Relaxed structures: RbH

Films of RbH with (110) faces were cut to different thicknesses. Each has the bulk's composition, and bare surfaces. The in-plane lattice was held at the bulk's, and all atoms relaxed.

The (110) surface of RbH (Fm-3m), 6.3 Å film, relaxed in PBEsol (GPAW):
6
Lattice="4.1766 0 0 0 5.9066 0 0 0 17.1911" pbc="T T F"
H 2.088 0 6.625
Rb 2.088 2.953 6.578
Rb 0 0 8.596
H 0 2.953 8.596
H 2.088 0 10.566
Rb 2.088 2.953 10.613

The (110) surface of RbH (Fm-3m), 10.5 Å film, relaxed in PBEsol (GPAW):
10
Lattice="4.1766 0 0 0 5.9066 0 0 0 21.3822" pbc="T T F"
Rb 2.088 2.953 6.573
H 2.088 0 6.651
H 0 2.953 8.517
Rb 0 0 8.563
H 2.088 0 10.691
Rb 2.088 2.953 10.691
Rb 0 0 12.819
H 0 2.953 12.865
H 2.088 0 14.732
Rb 2.088 2.953 14.809
